Relaxed structures: InSb

The outermost plane of Sb on both faces of a (110) film of InSb was replaced by N, P or As. The film has 8 atoms in its cell. They relaxed, at the in-plane lattice that an earlier step gave it.

A (110) film of InSb, about 9 Å thick, with N for the outermost Sb, relaxed in PBE (VASP):
8
Lattice="6.629 0 0 0 4.6874 0 0 0 20.6628" pbc="T T F"
N 4.698 0 7.601
In 4.049 2.344 7.663
In 6.344 0 8.949
Sb 1.482 2.344 9.119
Sb 4.796 0 11.544
In 3.029 2.344 11.714
In 0.735 0 12.999
N 1.383 2.344 13.062
